Relaxed structures: Ca4Au8SO15

A second S atom was put on O sites at different distances from the first, in S-doped CaAu2O4. All runs used one cell of 28 atoms, in which the atoms and the lattice relaxed.

Ca4Au8SO15 (P1), relaxed in HSE06:
28
Lattice="-3.0712 3.0585 5.1185 3.0009 -3.0432 5.0676 6.1109 6.1405 -0.0327" pbc="T T T"
Au 3.066 4.621 1.272
O 1.328 0.85 2.018
O 4.81 5.178 2.064
O 4.028 1.781 2.985
O 2.093 4.419 3.004
Au 1.514 -0.111 3.781
Au 4.515 0.042 3.829
Au 4.567 6.142 3.801
S 0.913 1.92 4.527
O 7.019 1.771 4.591
O 5.168 4.403 4.579
O -1.037 4.401 4.677
Ca 3.228 3.265 5.093
Ca 3.05 9.155 5.061
O 4.311 1.06 5.542
O 1.719 -1.009 5.565
O 1.71 5.194 5.565
O 4.273 7.053 5.574
Au 6.084 4.612 6.343
Au -0.024 4.594 6.378
Au -0.126 1.487 6.466
O 4.327 4.078 7.142
O 1.624 2.098 7.246
Ca 2.917 0.128 7.337
Ca 3.005 6.121 7.637
O 7.021 4.842 8.077
O -1.06 1.116 8.207
Au 4.511 3.101 8.889

Ca4Au8SO15 (P1), relaxed in PBEsol:
28
Lattice="-3.037 3.0258 5.1157 2.977 -3.0155 5.0735 6.0613 6.0885 -0.0298" pbc="T T T"
Au 3.017 1.53 1.261
Au 3.044 4.577 1.275
O 1.273 0.874 2.011
O 4.807 5.126 2.053
Ca 6.026 3.039 2.529
O 3.983 1.805 3.004
O 2.07 4.335 3.015
Au 1.503 -0.103 3.783
Au 4.479 0.048 3.829
Au 4.537 6.083 3.804
S 0.897 1.93 4.522
O 6.968 1.79 4.588
O 5.14 4.328 4.568
O -1.013 4.325 4.652
Ca 3.204 3.228 5.111
Ca 3.037 9.067 5.062
O 1.741 -1.011 5.572
O 4.248 1.057 5.555
O 1.735 5.137 5.58
O 4.212 6.982 5.593
Au 6.043 4.569 6.349
Au -0.117 1.468 6.467
O 4.27 4.042 7.142
O 1.654 2.093 7.221
Ca 2.902 0.116 7.341
O 6.98 4.83 8.094
O -1.037 1.071 8.222
Au 4.483 3.066 8.897

Ca4Au8SO15 (P1), relaxed in r2SCAN:
28
Lattice="-3.0536 3.0455 5.1342 2.9919 -3.0325 5.0894 6.0928 6.1253 -0.0291" pbc="T T T"
Au 3.031 1.54 1.265
Au 3.059 4.607 1.279
O 1.288 0.856 2.01
O 4.827 5.164 2.059
Ca 6.056 3.057 2.536
O 3.998 1.814 3.016
O 2.089 4.374 3.028
Au 1.51 -0.11 3.793
Au 4.5 0.052 3.844
Au 4.558 6.119 3.817
S 0.906 1.928 4.54
O 6.995 1.799 4.601
O 5.171 4.36 4.583
O -1.016 4.362 4.668
Ca 3.219 3.251 5.122
Ca 3.051 9.122 5.086
O 1.747 -1.011 5.592
O 4.272 1.061 5.578
O 1.737 5.181 5.602
O 4.241 7.019 5.613
Au 6.074 4.597 6.37
Au -0.115 1.477 6.489
O 4.295 4.065 7.163
O 1.656 2.114 7.251
Ca 2.913 0.126 7.375
O 7.007 4.854 8.123
O -1.039 1.084 8.247
Au 4.504 3.091 8.926

Ca4Au8SO15 (P1), relaxed in r2SCAN+rVV10:
28
Lattice="-3.0297 3.0236 5.1163 2.9737 -3.0131 5.0762 6.052 6.0853 -0.0274" pbc="T T T"
Au 3.007 1.532 1.261
Au 3.04 4.575 1.277
O 1.263 0.851 1.998
O 4.809 5.135 2.046
Ca 6.014 3.035 2.532
O 3.957 1.818 3.017
O 2.08 4.33 3.027
Au 1.501 -0.111 3.78
Au 4.471 0.056 3.831
Au 4.531 6.075 3.807
S 0.896 1.924 4.52
O 6.945 1.798 4.584
O -0.996 4.322 4.637
O 5.148 4.317 4.564
Ca 3.197 3.225 5.114
Ca 3.036 9.057 5.073
O 1.749 -1.003 5.577
O 4.235 1.049 5.569
O 1.739 5.15 5.593
O 4.207 6.96 5.605
Au 6.038 4.564 6.353
Au -0.109 1.466 6.469
O 4.262 4.03 7.14
O 1.663 2.119 7.213
Ca 2.894 0.127 7.358
O 6.962 4.83 8.107
O -1.019 1.061 8.227
Au 4.479 3.068 8.903

Ca2Au4SO7 (P1), close pair, relaxed in HSE06:
28
Lattice="-3.1263 3.0371 5.151 3.0233 -3.1033 5.1292 6.2443 6.2353 -0.1002" pbc="T T T"
Au 3.128 4.67 1.232
S 1.256 0.903 1.97
O 4.874 5.174 2.059
O 4.152 1.83 2.957
O 2.153 4.467 2.959
Au 4.595 0.09 3.839
Au 4.657 6.156 3.801
Au 1.522 -0.197 3.946
O 7.102 1.756 4.597
S 0.893 1.874 4.622
O 5.292 4.433 4.594
O -0.915 4.491 4.607
Ca 3.323 3.284 5.003
O 1.875 5.252 5.511
O 4.387 1.108 5.55
O 4.381 7.069 5.572
O 1.704 -1.117 5.747
Au 0.112 4.656 6.33
Au 6.176 4.607 6.39
Au -0.164 1.441 6.554
O 4.389 4.069 7.155
O 1.581 2.119 7.297
Ca 2.886 0.252 7.513
Ca 3.076 6.143 7.588
O 7.075 4.794 8.15
O -1.113 1.027 8.316
Au 4.601 3.089 8.905
Ca 5.998 5.98 9.99

Ca2Au4SO7 (P1), close pair, relaxed in PBEsol:
28
Lattice="-3.0913 3.0127 5.1487 3.0025 -3.0798 5.1357 6.1637 6.1626 -0.0933" pbc="T T T"
Au 3.08 4.613 1.237
S 1.208 0.893 1.986
O 4.85 5.111 2.044
O 4.102 1.84 2.977
O 2.108 4.38 2.976
Au 4.539 0.083 3.846
Au 4.607 6.082 3.802
Au 1.527 -0.2 3.955
O 7.019 1.757 4.592
S 0.875 1.88 4.6
O 5.243 4.344 4.584
O -0.953 4.406 4.603
Ca 3.274 3.245 5.042
O 1.875 5.197 5.524
O 4.297 1.082 5.577
O 4.297 6.987 5.587
O 1.75 -1.132 5.758
Au 0.096 4.612 6.336
Au 6.119 4.546 6.395
Au -0.149 1.431 6.548
O 4.314 4.026 7.153
O 1.614 2.135 7.265
Ca 2.849 0.244 7.517
Ca 3.041 6.079 7.608
O 7.03 4.765 8.16
O -1.079 0.988 8.325
Au 4.551 3.048 8.914
Ca 5.958 5.91 10.002

Ca2Au4SO7 (P1), close pair, relaxed in r2SCAN:
28
Lattice="-3.1113 3.0324 5.1719 3.0199 -3.0923 5.1531 6.2078 6.2014 -0.0902" pbc="T T T"
S 1.228 0.893 1.983
O 4.874 5.149 2.053
O 4.122 1.854 2.99
O 2.132 4.418 2.992
Au 4.636 6.121 3.819
Au 4.57 0.092 3.863
Au 1.532 -0.198 3.965
O 7.056 1.769 4.608
S 0.89 1.884 4.634
O -0.931 4.449 4.616
O 5.283 4.379 4.603
Ca 3.298 3.272 5.059
O 4.33 1.093 5.601
O 1.886 5.241 5.552
O 4.34 7.026 5.613
O 1.745 -1.126 5.774
Au 6.12 1.552 6.397
Au 0.102 4.646 6.363
Au 6.157 4.58 6.421
Au -0.146 1.436 6.58
O 4.346 4.053 7.181
O 1.617 2.152 7.307
Ca 2.871 0.25 7.552
Ca 3.061 6.119 7.643
O 7.065 4.796 8.195
O -1.087 1.005 8.358
Au 4.581 3.077 8.95
Ca 5.986 5.949 10.049

Ca2Au4SO7 (P1), close pair, relaxed in r2SCAN+rVV10:
28
Lattice="-3.0866 3.0139 5.1556 3.0036 -3.0717 5.1405 6.1563 6.152 -0.0845" pbc="T T T"
S 1.204 0.882 1.98
O 4.847 5.114 2.039
O 4.079 1.853 2.994
O 2.117 4.371 2.995
Au 4.604 6.071 3.81
Au 4.535 0.092 3.855
Au 1.529 -0.198 3.956
O 6.992 1.763 4.592
S 0.88 1.882 4.611
O 5.254 4.33 4.586
O -0.932 4.406 4.597
Ca 3.268 3.244 5.061
O 1.881 5.211 5.545
O 4.282 1.072 5.6
O 4.3 6.963 5.607
O 1.756 -1.121 5.762
Au 0.098 4.615 6.346
Au 6.074 1.534 6.385
Au 6.116 4.541 6.406
Au -0.136 1.429 6.56
O 4.305 4.016 7.16
O 1.626 2.164 7.27
Ca 2.848 0.249 7.534
Ca 3.039 6.074 7.633
O 7.02 4.767 8.178
O -1.062 0.989 8.337
Au 4.548 3.052 8.93
Ca 5.951 5.899 10.031

Ca2Au4SO7 (P1), middle pair, relaxed in HSE06:
28
Lattice="-3.1416 3.0899 5.1276 3.0267 -3.1468 5.0936 6.2324 6.3015 -0.1014" pbc="T T T"
Au 3.133 4.74 1.244
O 1.429 0.766 1.829
O 4.879 5.209 2.062
Ca 6.165 3.108 2.515
O 4.034 1.814 2.953
O 2.164 4.575 3.003
Au 1.537 -0.131 3.653
Au 4.564 0.091 3.797
Au 4.616 6.177 3.787
S 0.881 1.886 4.434
O 7.118 1.781 4.599
O 5.192 4.441 4.582
O -0.973 4.554 4.554
Ca 3.27 9.163 4.947
Ca 3.21 3.324 5.056
O 4.39 1.124 5.522
O 4.378 7.099 5.549
O 1.735 5.34 5.566
S 1.819 -1.065 5.701
Au -0.02 4.674 6.307
Au -0.134 1.461 6.425
Au 6.04 4.618 6.389
O 1.579 2.219 7.189
O 4.238 4.075 7.165
Ca 3.1 0.534 7.572
O 6.952 4.755 8.15
O -1.067 1.099 8.162
Au 4.534 3.145 8.917

Ca2Au4SO7 (P1), middle pair, relaxed in PBEsol:
28
Lattice="-3.0984 3.0554 5.139 2.9993 -3.1078 5.1113 6.1572 6.2234 -0.0906" pbc="T T T"
Au 3.102 4.681 1.252
O 1.336 0.832 1.847
O 4.87 5.148 2.054
Ca 6.093 3.065 2.539
O 3.981 1.832 2.978
O 2.146 4.474 3.026
Au 1.51 -0.114 3.665
Au 4.508 0.092 3.816
Au 4.58 6.103 3.795
Au 1.5 6.206 3.839
S 0.871 1.896 4.467
O 7.057 1.79 4.612
O 5.145 4.352 4.586
O -0.977 4.463 4.564
Ca 3.235 9.041 4.958
Ca 3.176 3.281 5.109
O 4.313 1.118 5.556
O 1.753 5.257 5.595
O 4.297 6.999 5.582
S 1.841 -1.052 5.698
Au -0.028 4.63 6.331
Au 5.992 4.562 6.406
Au -0.13 1.441 6.451
O 1.599 2.202 7.201
O 4.178 4.027 7.192
Ca 3.066 0.485 7.6
O -1.058 1.056 8.196
O 6.938 4.747 8.167

Ca2Au4SO7 (P1), middle pair, relaxed in r2SCAN:
28
Lattice="-3.1221 3.0809 5.1511 3.0196 -3.1311 5.1201 6.1971 6.2681 -0.0908" pbc="T T T"
Au 3.122 4.718 1.254
O 1.375 0.786 1.841
O 4.896 5.19 2.056
Ca 6.137 3.087 2.539
O 4.005 1.844 2.986
O 2.166 4.523 3.036
Au 1.527 -0.128 3.675
Au 4.54 0.099 3.823
Au 4.603 6.144 3.806
S 0.873 1.895 4.461
O 7.093 1.8 4.615
O 5.184 4.388 4.594
O -0.98 4.513 4.572
Ca 3.244 9.107 4.985
Ca 3.191 3.308 5.101
O 4.347 1.127 5.57
O 1.755 5.315 5.61
O 4.33 7.044 5.598
S 1.844 -1.06 5.724
Au -0.028 4.667 6.345
Au 6.025 4.594 6.423
Au -0.13 1.456 6.459
O 1.6 2.234 7.213
O 4.203 4.053 7.199
Ca 3.085 0.519 7.619
O -1.054 1.071 8.211
O 6.945 4.763 8.199
Au 4.524 3.129 8.967

Ca2Au4SO7 (P1), middle pair, relaxed in r2SCAN+rVV10:
28
Lattice="-3.0945 3.0596 5.1398 3.0011 -3.106 5.1119 6.1467 6.2176 -0.0836" pbc="T T T"
Au 3.102 4.681 1.256
O 1.338 0.798 1.84
O 4.879 5.158 2.045
Ca 6.089 3.059 2.543
O 3.962 1.847 2.992
O 2.161 4.472 3.04
Au 1.512 -0.125 3.666
Au 4.505 0.102 3.82
Au 4.576 6.095 3.8
Au 1.498 6.209 3.844
S 0.861 1.893 4.455
O 7.039 1.796 4.606
O 5.155 4.34 4.583
O -0.973 4.471 4.561
Ca 3.216 9.031 4.981
Ca 3.166 3.279 5.103
O 4.308 1.115 5.571
O 1.755 5.276 5.61
O 4.288 6.974 5.598
S 1.85 -1.046 5.708
Au -0.031 4.638 6.337
Au 5.986 4.559 6.414
Au -0.127 1.445 6.45
O 1.6 2.234 7.194
O 4.167 4.014 7.189
Ca 3.062 0.506 7.608
O -1.037 1.05 8.203
O 6.913 4.743 8.185

Ca2Au4SO7 (C2), far pair, relaxed in HSE06:
{"group": "C2", "cell": {"a": 8.681, "b": 10.573, "c": 8.735, "beta": 91.58}, "sites": [["Au", "4c", 0.1205, 0.1235, 0.6275], ["Au", "4c", 0.1275, 0.3671, 0.8855], ["Au", "4c", 0.1324, 0.8766, 0.3742], ["Au", "4c", 0.1379, 0.6262, 0.1205], ["Ca", "2a", 0, 0.0233, 0], ["Ca", "2b", 0, 0.4132, 0.5], ["Ca", "4c", 0.238, 0.7844, 0.757], ["O", "4c", 0.016, 0.2777, 0.7111], ["O", "4c", 0.0374, 0.0244, 0.2683], ["O", "4c", 0.0452, 0.7907, 0.1864], ["O", "4c", 0.1837, 0.2037, 0.993], ["O", "4c", 0.2245, 0.9663, 0.5569], ["O", "4c", 0.2318, 0.4573, 0.0613], ["O", "4c", 0.235, 0.7336, 0.4841], ["S", "4c", 0.0704, 0.5503, 0.7594]]}

Ca2Au4SO7 (C2), far pair, relaxed in PBEsol:
{"group": "C2", "cell": {"a": 8.576, "b": 10.556, "c": 8.663, "beta": 91.47}, "sites": [["Au", "4c", 0.1227, 0.1229, 0.1269], ["Au", "4c", 0.128, 0.3676, 0.3855], ["Au", "4c", 0.1307, 0.8757, 0.8743], ["Au", "4c", 0.1368, 0.6272, 0.6201], ["Ca", "2a", 0, 0.4227, 0], ["Ca", "2b", 0, 0.0193, 0.5], ["Ca", "4c", 0.2421, 0.7823, 0.2559], ["O", "4c", 0.0171, 0.2804, 0.2051], ["O", "4c", 0.0394, 0.7942, 0.6824], ["O", "4c", 0.0461, 0.0302, 0.7689], ["O", "4c", 0.1799, 0.2021, 0.4949], ["O", "4c", 0.2208, 0.7254, 0.985], ["O", "4c", 0.2277, 0.9621, 0.061], ["O", "4c", 0.2339, 0.4564, 0.565], ["S", "4c", 0.0756, 0.5526, 0.2602]]}

Ca2Au4SO7 (C2), far pair, relaxed in r2SCAN:
{"group": "C2", "cell": {"a": 8.635, "b": 10.573, "c": 8.712, "beta": 91.56}, "sites": [["Au", "4c", 0.1229, 0.1227, 0.627], ["Au", "4c", 0.1277, 0.3677, 0.8856], ["Au", "4c", 0.1303, 0.8758, 0.3738], ["Au", "4c", 0.1373, 0.6279, 0.1197], ["Ca", "2a", 0, 0.0158, 0], ["Ca", "2b", 0, 0.4255, 0.5], ["Ca", "4c", 0.2439, 0.7808, 0.7546], ["O", "4c", 0.0186, 0.2812, 0.7038], ["O", "4c", 0.0412, 0.7959, 0.1803], ["O", "4c", 0.0476, 0.0319, 0.2701], ["O", "4c", 0.1794, 0.202, 0.994], ["O", "4c", 0.2181, 0.7236, 0.4826], ["O", "4c", 0.2263, 0.9609, 0.5617], ["O", "4c", 0.2326, 0.456, 0.0658], ["S", "4c", 0.0744, 0.553, 0.7614]]}

Ca2Au4SO7 (C2), far pair, relaxed in r2SCAN+rVV10:
{"group": "C2", "cell": {"a": 8.581, "b": 10.495, "c": 8.653, "beta": 91.44}, "sites": [["Au", "4c", 0.1245, 0.1225, 0.6265], ["Au", "4c", 0.128, 0.3675, 0.8857], ["Au", "4c", 0.1287, 0.8753, 0.3734], ["Au", "4c", 0.1369, 0.6286, 0.1189], ["Ca", "2a", 0, 0.0104, 0], ["Ca", "2b", 0, 0.4369, 0.5], ["Ca", "4c", 0.2493, 0.7784, 0.7524], ["O", "4c", 0.0218, 0.2841, 0.6984], ["O", "4c", 0.0393, 0.7986, 0.1769], ["O", "4c", 0.0533, 0.0365, 0.2721], ["O", "4c", 0.1762, 0.2002, 0.9938], ["O", "4c", 0.2066, 0.7172, 0.4801], ["O", "4c", 0.2262, 0.9578, 0.5638], ["O", "4c", 0.2319, 0.4545, 0.0687], ["S", "4c", 0.0779, 0.5552, 0.7641]]}
